Relaxed structures: Al3B5N8

In Al3B5N8, every Al atom was replaced by Sc or In. Each began in the structure of Al3B5N8, and the atoms and the lattice relaxed within its symmetry.

Al3B5N8 (P3m1), unstable to distortion according to a learned potential, relaxed in r2SCAN+D3(BJ)-ATM:
{"group": "P3m1", "cell": {"a": 2.626, "c": 27.337}, "sites": [["Al", "1a", 0, 0, 0.4282], ["Al", "1a", 0, 0, 0.6969], ["Al", "1a", 0, 0, 0.7883], ["B", "1a", 0, 0, 0.0574], ["B", "1a", 0, 0, 0.179], ["B", "1a", 0, 0, 0.3005], ["B", "1a", 0, 0, 0.56], ["B", "1a", 0, 0, 0.9353], ["N", "1b", "1/3", "2/3", 0.1797], ["N", "1b", "1/3", "2/3", 0.4517], ["N", "1b", "1/3", "2/3", 0.7379], ["N", "1b", "1/3", "2/3", 0.9365], ["N", "1c", "2/3", "1/3", 0.0581], ["N", "1c", "2/3", "1/3", 0.3011], ["N", "1c", "2/3", "1/3", 0.5606], ["N", "1c", "2/3", "1/3", 0.8289]]}

Sc3B5N8 (P3m1), unstable to distortion according to a learned potential, relaxed in r2SCAN+D3(BJ):
{"group": "P3m1", "cell": {"a": 2.67, "c": 25.913}, "sites": [["B", "1a", 0, 0, 0.0523], ["B", "1a", 0, 0, 0.1815], ["B", "1a", 0, 0, 0.3126], ["B", "1a", 0, 0, 0.5573], ["B", "1a", 0, 0, 0.9227], ["N", "1b", "1/3", "2/3", 0.1818], ["N", "1b", "1/3", "2/3", 0.5177], ["N", "1b", "1/3", "2/3", 0.7036], ["N", "1b", "1/3", "2/3", 0.9237], ["N", "1c", "2/3", "1/3", 0.0526], ["N", "1c", "2/3", "1/3", 0.3127], ["N", "1c", "2/3", "1/3", 0.5908], ["N", "1c", "2/3", "1/3", 0.8153], ["Sc", "1a", 0, 0, 0.4633], ["Sc", "1a", 0, 0, 0.6501], ["Sc", "1a", 0, 0, 0.762]]}

Sc3B5N8 (P3m1), unstable to distortion according to a learned potential, relaxed in r2SCAN+D3(BJ)-ATM:
{"group": "P3m1", "cell": {"a": 2.672, "c": 26.203}, "sites": [["B", "1a", 0, 0, 0.0518], ["B", "1a", 0, 0, 0.1807], ["B", "1a", 0, 0, 0.3098], ["B", "1a", 0, 0, 0.5593], ["B", "1a", 0, 0, 0.9224], ["N", "1b", "1/3", "2/3", 0.1811], ["N", "1b", "1/3", "2/3", 0.5197], ["N", "1b", "1/3", "2/3", 0.7039], ["N", "1b", "1/3", "2/3", 0.9233], ["N", "1c", "2/3", "1/3", 0.0522], ["N", "1c", "2/3", "1/3", 0.31], ["N", "1c", "2/3", "1/3", 0.5921], ["N", "1c", "2/3", "1/3", 0.8144], ["Sc", "1a", 0, 0, 0.4662], ["Sc", "1a", 0, 0, 0.6512], ["Sc", "1a", 0, 0, 0.7618]]}

In3B5N8 (P3m1), unstable to distortion according to a learned potential, relaxed in r2SCAN+D3(BJ)-ATM:
{"group": "P3m1", "cell": {"a": 2.643, "c": 30.235}, "sites": [["B", "1a", 0, 0, 0.0605], ["B", "1a", 0, 0, 0.1716], ["B", "1a", 0, 0, 0.2826], ["B", "1a", 0, 0, 0.5622], ["B", "1a", 0, 0, 0.9488], ["In", "1a", 0, 0, 0.4105], ["In", "1a", 0, 0, 0.6815], ["In", "1a", 0, 0, 0.7967], ["N", "1b", "1/3", "2/3", 0.172], ["N", "1b", "1/3", "2/3", 0.4651], ["N", "1b", "1/3", "2/3", 0.7431], ["N", "1b", "1/3", "2/3", 0.9494], ["N", "1c", "2/3", "1/3", 0.0609], ["N", "1c", "2/3", "1/3", 0.2828], ["N", "1c", "2/3", "1/3", 0.5635], ["N", "1c", "2/3", "1/3", 0.8489]]}

Sc3B5N8 (P3m1), held on the lattice of Al3B5N8, relaxed in r2SCAN+D3(BJ)-ATM:
{"group": "P3m1", "cell": {"a": 2.626, "c": 27.345}, "sites": [["B", "1a", 0, 0, 0.0496], ["B", "1a", 0, 0, 0.1801], ["B", "1a", 0, 0, 0.3107], ["B", "1a", 0, 0, 0.5634], ["B", "1a", 0, 0, 0.918], ["N", "1b", "1/3", "2/3", 0.1803], ["N", "1b", "1/3", "2/3", 0.5257], ["N", "1b", "1/3", "2/3", 0.7035], ["N", "1b", "1/3", "2/3", 0.9187], ["N", "1c", "2/3", "1/3", 0.0498], ["N", "1c", "2/3", "1/3", 0.3108], ["N", "1c", "2/3", "1/3", 0.5948], ["N", "1c", "2/3", "1/3", 0.8105], ["Sc", "1a", 0, 0, 0.4739], ["Sc", "1a", 0, 0, 0.6516], ["Sc", "1a", 0, 0, 0.7586]]}
